Relaxed structures: W5Mo2

Films of W5Mo2 with (001) faces were cut to different thicknesses. Each has the bulk's composition, and bare surfaces. Indices refer to the conventional cell of the ordered crystal (C2/m). On the cubic axes of the simpler crystal in which Mo and W aren't told apart, (001) is of the type {411}. The in-plane lattice was held at the bulk's, and all atoms relaxed.

The (001) surface of W5Mo2 (C2/m), 5.3 Å film, relaxed in PBE (GPAW):
7
Lattice="5.2653 0 0 -1.9119 4.0593 0 0 0 17.4977" pbc="T T F"
Mo 0.961 0.452 6.642
W 3.193 1.504 7.362
W 0.446 2.69 7.954
W 2.874 3.833 8.749
W 1.949 0.918 9.544
W -0.799 2.103 10.136
Mo 1.434 3.155 10.856

The (001) surface of W5Mo2 (C2/m), 10.5 Å film, relaxed in PBE (GPAW):
14
Lattice="5.2653 0 0 -1.9119 4.0593 0 0 0 22.7481" pbc="T T F"
Mo 0.993 0.468 6.685
W 3.258 1.534 7.35
W 0.467 2.7 7.984
W 2.869 3.831 8.717
W 1.936 0.912 9.529
W -0.936 2.039 10.246
Mo 1.448 3.162 11.007
Mo 0.467 0.22 11.741
W 2.851 1.343 12.502
W -0.022 2.47 13.219
W 2.398 3.61 14.031
W 1.447 0.682 14.764
W 3.922 1.847 15.398
Mo 0.922 2.914 16.063

The (001) surface of W5Mo2 (C2/m), 15.8 Å film, relaxed in PBE (GPAW):
21
Lattice="5.2653 0 0 -1.9119 4.0593 0 0 0 27.9984" pbc="T T F"
Mo 0.998 0.47 6.69
W 3.255 1.533 7.364
W 0.471 2.702 7.979
W 2.875 3.834 8.715
W 1.942 0.915 9.534
W -0.932 2.041 10.261
Mo 1.447 3.162 11.005
Mo 0.476 0.224 11.748
W 2.867 1.351 12.509
W -0.002 2.479 13.251
W 2.394 3.608 13.999
W 1.437 0.677 14.748
W 3.833 1.805 15.489
Mo 0.958 2.931 16.25
Mo 3.341 4.054 16.994
W 2.367 1.115 17.737
W -0.507 2.241 18.465
W 1.913 3.381 19.283
W 0.963 0.454 20.019
W 3.445 1.622 20.634
Mo 0.436 2.685 21.308
